Relaxed structures: HfNb4MoN6

The amount of C in HfNb4MoN6 was varied, by putting it in place of one N atom (site 1 of 2) in cells of 24 and 12 atoms. In each cell the atoms and the lattice relaxed.

HfNb4MoN6 (R3), relaxed in HSE06:
{"group": "R3", "cell": {"a": 5.118, "c": 16.658}, "sites": [["Hf", "3a", 0, 0, 0.0833], ["Mo", "3a", 0, 0, 0.75], ["N", "9b", 0, 0.3371, 0.167], ["N", "9b", 0.0002, 0.3378, 0.9997], ["Nb", "3a", 0, 0, 0.4168], ["Nb", "9b", 0.0003, 0.6673, 0.9167]]}

C substituting for N (site 1 of 2) in HfNb4MoN6 (R3), 8.33% C, relaxed in r2SCAN:
24
Lattice="2.5834 4.4744 -0.0009 -5.1667 -0.0001 0.0054 -2.5949 -1.4871 11.1266" pbc="T T T"
Nb -1.709 -0.004 1.406
Nb -4.304 1.486 1.406
Nb -1.71 2.978 1.41
N -3.455 -0.014 2.782
C -0.836 1.483 2.78
N -3.45 2.998 2.784
Mo -5.193 0.021 4.165
Hf -2.605 1.5 4.169
Nb -0.022 2.988 4.154
N -3.471 -0.013 5.575
N -0.851 1.491 5.573
N -3.461 3.008 5.576
Nb -1.733 0.003 6.95
Nb -4.314 1.495 6.954
Nb -1.732 2.986 6.952
N -3.459 0.019 8.344
N -0.88 1.481 8.341
N -3.435 2.983 8.345
Nb -5.175 0.003 9.745
Mo -2.59 1.495 9.737
Hf -0.006 2.985 9.741
N -3.458 0.022 11.124
N -6.045 1.478 11.126
N -3.426 2.982 11.124

C substituting for N (site 1 of 2) in HfNb4MoN6 (R3), 8.33% C, relaxed in PBEsol:
24
Lattice="2.5728 4.4557 -0.0006 -5.1457 0.0001 0.0047 -2.583 -1.4809 10.9923" pbc="T T T"
Nb -1.704 -0.003 1.386
Nb -4.285 1.479 1.387
Nb -1.706 2.965 1.391
N -3.447 -0.016 2.747
C -0.83 1.474 2.746
N -3.436 2.991 2.749
Mo -5.169 0.019 4.114
Hf -2.593 1.493 4.121
Nb -0.019 2.976 4.106
N -3.462 -0.016 5.508
N -0.841 1.481 5.506
N -3.444 3.003 5.509
Nb -1.725 0.003 6.867
Nb -4.296 1.49 6.871
Nb -1.723 2.972 6.868
N -3.443 0.026 8.242
N -0.882 1.473 8.24
N -3.416 2.967 8.244
Nb -5.152 0.003 9.625
Mo -2.579 1.489 9.62
Hf -0.006 2.973 9.624
N -3.442 0.03 10.99
N -0.881 1.469 10.988
N -3.407 2.964 10.991

C substituting for N (site 1 of 2) in HfNb4MoN6 (R3), 8.33% C, relaxed in HSE06:
24
Lattice="2.5674 4.4509 -0.0009 -5.1358 0.0006 0.0055 -2.5795 -1.4788 11.0585" pbc="T T T"
Nb -1.696 -0.004 1.398
Nb -4.276 1.478 1.397
Nb -1.699 2.963 1.401
N -3.436 -0.017 2.763
C -0.829 1.479 2.76
N -3.433 2.985 2.765
Mo -5.164 0.021 4.142
Hf -2.591 1.493 4.144
Nb -0.025 2.975 4.127
N -3.451 -0.016 5.545
N -0.843 1.486 5.542
N -3.445 2.994 5.545
Nb -1.723 0.003 6.907
Nb -4.288 1.488 6.912
Nb -1.721 2.969 6.91
N -3.443 0.02 8.291
N -0.874 1.469 8.287
N -3.412 2.971 8.292
Nb -5.144 0.004 9.685
Mo -2.575 1.487 9.677
Hf -0.007 2.97 9.682
N -3.443 0.024 11.058
N -6.009 1.467 11.059
N -3.402 2.97 11.057

C substituting for N (site 1 of 2) in HfNb4MoN6 (R3), 16.7% C, relaxed in r2SCAN:
12
Lattice="2.5947 4.4897 -0.0022 -5.1889 -0.0003 0.0108 -0.0118 -2.989 5.5367" pbc="T T T"
N -0.87 1.521 0.004
N 1.716 2.976 0
N -0.839 4.484 0.008
Nb -1.721 -0.005 1.397
Nb 0.861 1.492 1.39
Nb -1.721 2.988 1.401
N -0.874 -1.48 2.767
N -3.473 -0.015 2.774
C -0.841 1.488 2.769
Nb -2.617 -1.491 4.148
Mo -0.027 0.024 4.142
Hf -2.615 1.505 4.162

C substituting for N (site 1 of 2) in HfNb4MoN6 (R3), 16.7% C, relaxed in PBEsol:
12
Lattice="2.5821 4.4697 -0.0016 -5.1641 0 0.0097 -0.0106 -2.9757 5.4761" pbc="T T T"
N -0.864 1.521 0.004
N 1.7 2.96 0.001
N -0.83 4.459 0.009
Nb -1.715 -0.003 1.38
Nb 0.859 1.485 1.374
Nb -1.716 2.975 1.385
N -0.869 -1.467 2.736
N -3.462 -0.017 2.742
C -0.835 1.479 2.738
Nb -2.601 -1.483 4.103
Mo -0.024 0.021 4.096
Hf -2.601 1.498 4.117

C substituting for N (site 1 of 2) in HfNb4MoN6 (R3), 16.7% C, relaxed in HSE06:
12
Lattice="2.5795 4.4652 -0.0022 -5.1612 0.0013 0.0103 -0.0104 -2.9735 5.4992" pbc="T T T"
N -0.87 1.516 0.006
N 1.705 2.955 0.002
N -0.832 4.462 0.01
Nb -1.711 -0.007 1.388
Nb 0.856 1.482 1.382
Nb -1.712 2.973 1.391
N -0.871 -1.47 2.746
C -0.835 1.483 2.747
N -3.455 -0.019 2.752
Nb -2.602 -1.481 4.119
Mo -0.026 0.024 4.113
Hf -2.602 1.499 4.134
